Relaxed structures: Ga4AlAs5

Films of Ga4AlAs5 with (100) faces were cut to different thicknesses. Each has the bulk's composition, and bare surfaces. Indices refer to the conventional cell of the ordered crystal (I-4). On the cubic axes of the simpler crystal in which Al and Ga aren't told apart, (100) is of the type {310}. The in-plane lattice was held at the bulk's, and all atoms relaxed.

The (100) surface of Ga4AlAs5 (I-4), 4.5 Å film, relaxed in PBEsol (GPAW):
10
Lattice="5.6892 0 0 0 8.9957 0 0 0 16.5967" pbc="T T F"
As 1.761 4.044 6.341
As 3.93 5.599 6.836
Ga 0.213 7.184 7.032
Ga 2.503 2.424 7.995
As 1.534 0 8.298
Al 0.141 4.498 8.298
Ga 2.503 6.571 8.601
Ga 0.213 1.811 9.564
As 3.93 3.397 9.761
As 1.761 4.951 10.255

The (100) surface of Ga4AlAs5 (I-4), 13.5 Å film, relaxed in PBEsol (GPAW):
30
Lattice="5.6892 0 0 0 8.9957 0 0 0 25.5927" pbc="T T F"
As 2.051 4.2 6.607
Ga 4.44 8.546 7.033
As 3.888 5.85 7.231
Ga 2.613 2.149 7.843
As 1.448 8.952 8.073
Al 0.126 4.568 8.237
As 4.545 2.673 9.243
Ga 2.894 7.144 9.178
Ga 0.208 0.781 10.072
As 1.426 5.434 10.154
Ga 2.956 3.634 10.941
As 4.366 8.068 10.974
As 1.572 1.782 11.858
Ga 0.078 6.316 11.989
Al 2.989 0 12.796
As 4.326 4.498 12.796
Ga 0.078 2.68 13.603
As 1.572 7.214 13.735
As 4.366 0.928 14.618
Ga 2.956 5.362 14.652
As 1.426 3.562 15.439
Ga 0.208 8.214 15.521
As 4.545 6.322 16.35
Ga 2.894 1.851 16.415
Al 0.126 4.428 17.355
As 1.448 0.044 17.52
Ga 2.613 6.846 17.75
As 3.888 3.145 18.362
Ga 4.44 0.449 18.56
As 2.051 4.796 18.985

The (100) surface of Ga4AlAs5 (I-4), 18.0 Å film, relaxed in PBEsol (GPAW):
40
Lattice="5.6892 0 0 0 8.9957 0 0 0 30.0907" pbc="T T F"
As 2.033 4.213 6.594
Ga 4.428 8.582 7.037
As 3.872 5.867 7.217
Ga 2.583 2.162 7.835
As 1.407 8.974 8.098
Al 0.108 4.576 8.229
As 4.516 2.683 9.233
Ga 2.868 7.156 9.159
Ga 0.168 0.804 10.098
As 1.417 5.437 10.142
Ga 2.949 3.64 10.948
As 4.325 8.069 10.966
As 1.537 1.817 11.88
Ga 0.046 6.311 11.957
Al 2.934 0.011 12.776
As 4.329 4.49 12.806
Ga 0.087 2.692 13.685
As 1.505 7.226 13.71
As 4.342 0.896 14.586
Ga 2.906 5.396 14.589
As 1.497 3.602 15.504
Ga 0.061 8.098 15.501
Ga 2.932 1.806 16.405
As 4.35 6.268 16.381
As 1.484 0.008 17.285
Al 0.09 4.487 17.315
Ga 2.89 7.182 18.134
As 4.382 2.681 18.211
Ga 0.104 0.857 19.143
As 1.48 5.424 19.125
As 4.261 8.056 19.949
Ga 3.013 3.694 19.992
As 1.671 1.815 20.858
Ga 0.023 6.338 20.932
Al 2.952 8.917 21.862
As 4.252 4.519 21.993
Ga 5.428 2.336 22.256
As 1.027 7.627 22.873
Ga 1.584 4.912 23.053
As 4.877 0.285 23.497
